Relaxed structures: CuMoO4

In CuMoO4, one Cu atom in 6 (site 1 of 3) was replaced by Li or Fe. All runs used one cell of 36 atoms, in which the atoms and the lattice relaxed.

CuMoO4 (P-1), spin-polarized, relaxed in r2SCAN+rVV10:
{"group": "P-1", "cell": {"a": 6.279, "b": 7.928, "c": 9.645, "alpha": 103.21, "beta": 103.39, "gamma": 94.76}, "sites": [["Cu", "2i", 0.0751, 0.4705, 0.1688], ["Cu", "2i", 0.2139, 0.2345, 0.9368], ["Cu", "2i", 0.4035, 0.8016, 0.496], ["Mo", "2i", 0.0841, 0.1206, 0.3893], ["Mo", "2i", 0.2878, 0.875, 0.1497], ["Mo", "2i", 0.4307, 0.4584, 0.7259], ["O", "2i", 0.0019, 0.0752, 0.7729], ["O", "2i", 0.0445, 0.2862, 0.3052], ["O", "2i", 0.0635, 0.7024, 0.0201], ["O", "2i", 0.1396, 0.8929, 0.5259], ["O", "2i", 0.1948, 0.4538, 0.7963], ["O", "2i", 0.2928, 0.6633, 0.2974], ["O", "2i", 0.2945, 0.0238, 0.0476], ["O", "2i", 0.3168, 0.2422, 0.5588], ["O", "2i", 0.3508, 0.4096, 0.1152], ["O", "2i", 0.3767, 0.0335, 0.3438], ["O", "2i", 0.3914, 0.5997, 0.6153], ["O", "2i", 0.4686, 0.2233, 0.8591]]}

Li substituting for Cu (site 1 of 3) in CuMoO4 (P-1), 1 in 6, spin-polarized, relaxed in r2SCAN:
36
Lattice="6.2675 -0.0002 0.0083 -0.6387 7.9922 -0.0275 -2.1865 -2.4735 9.1366" pbc="T T T"
O -0.11 5.486 0.229
O 1.631 0.044 0.371
Cu 4.295 5.847 0.642
O 1.698 2.959 1.023
O 2.492 5.925 1.224
Mo 0.883 6.644 1.312
Li -0.369 3.227 1.656
O 4.159 3.954 1.929
O 5.159 6.867 2.059
Mo 2.538 3.584 2.464
O -0.579 1.556 2.766
O 0.798 4.568 2.826
O 1.598 -0.541 3.109
Mo -0.374 0.058 3.529
O 2.685 2.225 3.504
O 2.814 4.99 4.044
O 4.341 -0.321 4.345
Cu 1.064 5.291 4.466
Cu 2.544 0.369 4.585
O -0.739 5.785 4.772
O 0.628 0.599 5.073
Mo 3.917 5.535 5.56
O 0.774 3.289 5.679
O 1.896 6.14 5.909
O 4.041 4.03 6.326
O 2.685 0.954 6.407
Mo 0.838 1.879 6.627
O -1.688 -1.317 7.023
O -0.803 1.664 7.257
Cu 3.644 2.127 7.634
Mo 2.51 -1.103 7.771
O 0.887 -0.385 7.836
O 1.765 2.477 8.102
Cu -0.892 -0.425 8.554
O 1.734 5.427 8.598
O 3.496 -0.078 8.904

Li substituting for Cu (site 1 of 3) in CuMoO4 (P-1), 1 in 6, spin-polarized, relaxed in PBEsol (doubtful):
36
Lattice="6.2569 0.0021 0.0017 -0.6347 7.9361 0.0038 -2.1933 -2.4222 9.1155" pbc="T T T"
O -0.152 5.439 0.263
O 1.628 0.039 0.367
Cu 4.254 5.81 0.656
O 1.71 2.936 1.01
O 2.469 5.841 1.209
Mo 0.866 6.584 1.354
Li -0.369 3.218 1.67
O 4.156 3.942 1.952
O 5.128 6.836 2.069
Mo 2.517 3.587 2.461
O -0.562 1.557 2.801
O 0.786 4.576 2.806
O 1.589 -0.523 3.096
Mo -0.365 0.038 3.533
O 2.651 2.226 3.507
O 2.805 4.975 4.055
O 4.328 -0.288 4.366
Cu 1.04 5.269 4.484
Cu 2.541 0.387 4.581
O -0.747 5.829 4.756
O 0.668 0.607 5.091
Mo 3.894 5.544 5.549
O 0.743 3.306 5.688
O 1.892 6.13 5.92
O 4.083 4.043 6.312
O 2.722 1.041 6.365
Mo 0.819 1.874 6.612
O -1.716 -1.266 7.022
O -0.814 1.698 7.278
Cu 3.644 2.112 7.654
Mo 2.51 -1.085 7.753
O 0.892 -0.321 7.79
O 1.821 2.446 8.081
Cu -0.879 -0.428 8.551
O 1.673 5.389 8.605
O 3.495 -0.08 8.91

Li substituting for Cu (site 1 of 3) in CuMoO4 (P-1), 1 in 6, spin-polarized, relaxed in r2SCAN+rVV10:
36
Lattice="6.2602 0 0.0081 -0.6378 7.8935 0.0248 -2.1842 -2.3836 9.0622" pbc="T T T"
O 1.657 0.048 0.349
O -0.106 5.409 0.262
Cu 4.292 5.796 0.664
O 1.705 2.945 1.025
O 2.496 5.824 1.275
Mo 0.885 6.556 1.354
Li -0.345 3.225 1.654
O 4.178 3.92 1.939
O 5.157 6.803 2.084
Mo 2.547 3.58 2.459
O -0.569 1.586 2.758
O 0.782 4.55 2.825
O 1.601 -0.504 3.083
Mo -0.37 0.081 3.509
O 2.683 2.228 3.511
O 2.808 4.971 4.039
O 4.332 -0.296 4.322
Cu 1.055 5.251 4.472
Cu 2.54 0.393 4.561
O -0.742 5.757 4.771
O 0.625 0.61 5.057
O 0.761 3.296 5.643
Mo 3.903 5.507 5.556
O 1.885 6.093 5.915
O 4.033 3.995 6.313
O 2.688 0.971 6.379
Mo 0.829 1.889 6.601
O -1.696 -1.257 6.977
O -0.813 1.679 7.229
Cu 3.634 2.158 7.592
Mo 2.506 -1.042 7.722
O 0.881 -0.324 7.777
O 1.757 2.494 8.067
Cu -0.896 -0.37 8.504
O 1.721 5.382 8.597
O 3.485 -0.027 8.867

Fe substituting for Cu (site 1 of 3) in CuMoO4 (P-1), 1 in 6, spin-polarized, relaxed in r2SCAN:
36
Lattice="6.3723 -0.0302 -0.0132 -0.6876 7.8382 0.0378 -2.2431 -2.3413 9.0932" pbc="T T T"
O 0.941 7.744 0.327
O -0.13 5.152 0.403
Cu 4.286 5.919 0.549
O 1.7 2.871 1.129
O 2.485 5.715 1.356
Mo 0.86 6.429 1.41
Fe -0.299 3.33 1.541
O 4.262 3.785 1.881
O 5.195 6.733 2.076
Mo 2.614 3.589 2.546
O -0.495 1.63 2.692
O 0.723 4.417 2.801
O 1.597 -0.537 3.077
Mo -0.406 0.092 3.503
O 2.761 2.228 3.561
O 2.832 4.906 4.048
O 4.373 -0.194 4.228
Cu 2.529 0.35 4.566
Cu 0.891 5.127 4.578
O -0.927 5.806 4.796
O 0.596 0.609 5.039
O 0.716 3.27 5.632
Mo 3.866 5.458 5.568
O 1.847 6.047 5.991
O 2.692 0.968 6.375
O 4.048 3.962 6.358
Mo 0.829 1.882 6.626
O -1.777 -1.178 6.99
O -0.806 1.692 7.284
Cu 3.705 2.164 7.559
Mo 2.565 -1.013 7.7
O 0.94 -0.289 7.814
O 1.79 2.546 8.042
Cu -0.859 -0.382 8.532
O 1.727 5.396 8.671
O 3.59 0.017 8.908

Fe substituting for Cu (site 1 of 3) in CuMoO4 (P-1), 1 in 6, spin-polarized, relaxed in PBEsol:
36
Lattice="6.3451 -0.0281 -0.0125 -0.6823 7.779 0.0635 -2.2331 -2.2944 9.0713" pbc="T T T"
O -0.14 5.11 0.412
O 0.955 7.693 0.353
Cu 4.235 5.905 0.535
O 1.693 2.846 1.133
O 2.479 5.648 1.375
Mo 0.847 6.37 1.439
Fe -0.297 3.288 1.561
O 4.257 3.751 1.886
O 5.159 6.704 2.079
Mo 2.602 3.582 2.545
O -0.477 1.63 2.728
O 0.707 4.413 2.799
O 1.587 -0.519 3.072
Mo -0.388 0.068 3.504
O 2.745 2.218 3.569
O 2.822 4.885 4.051
O 4.355 -0.185 4.249
Cu 2.527 0.358 4.57
Cu 0.875 5.071 4.603
O -0.909 5.822 4.785
O 0.638 0.627 5.059
Mo 3.842 5.469 5.559
O 0.686 3.292 5.655
O 1.848 6.055 5.972
O 2.722 1.034 6.35
O 4.053 3.977 6.353
Mo 0.804 1.871 6.613
O 4.561 -1.15 6.971
O -0.827 1.714 7.292
Cu 3.683 2.159 7.588
Mo 2.567 -0.979 7.679
O 0.939 -0.225 7.772
O 1.841 2.51 8.023
Cu -0.839 -0.396 8.541
O 1.672 5.349 8.642
O 3.573 0.001 8.936

Fe substituting for Cu (site 1 of 3) in CuMoO4 (P-1), 1 in 6, spin-polarized, relaxed in r2SCAN+rVV10:
36
Lattice="6.3613 -0.0284 -0.0076 -0.6843 7.7831 0.0651 -2.2317 -2.293 9.0385" pbc="T T T"
O 0.95 7.703 0.329
O -0.123 5.121 0.408
Cu 4.296 5.871 0.573
O 1.702 2.845 1.139
O 2.491 5.675 1.37
Mo 0.866 6.393 1.421
Fe -0.291 3.305 1.551
O 4.264 3.777 1.877
O 5.196 6.689 2.093
Mo 2.618 3.578 2.545
O -0.5 1.634 2.695
O 0.726 4.406 2.8
O 1.603 -0.51 3.054
Mo -0.403 0.089 3.498
O 2.776 2.226 3.573
O 2.836 4.896 4.04
O 4.362 -0.2 4.223
Cu 2.527 0.364 4.546
Cu 0.898 5.104 4.577
O -0.911 5.793 4.78
O 0.591 0.61 5.03
O 0.709 3.268 5.6
Mo 3.865 5.448 5.558
O 1.847 6.02 5.987
O 4.052 3.949 6.345
O 2.697 0.984 6.351
Mo 0.826 1.886 6.607
O 4.589 -1.168 6.941
O -0.808 1.701 7.265
Cu 3.7 2.187 7.528
Mo 2.565 -0.973 7.663
O 0.939 -0.244 7.769
O 1.786 2.559 8.016
Cu -0.854 -0.355 8.492
O 1.716 5.384 8.666
O 3.586 0.049 8.874
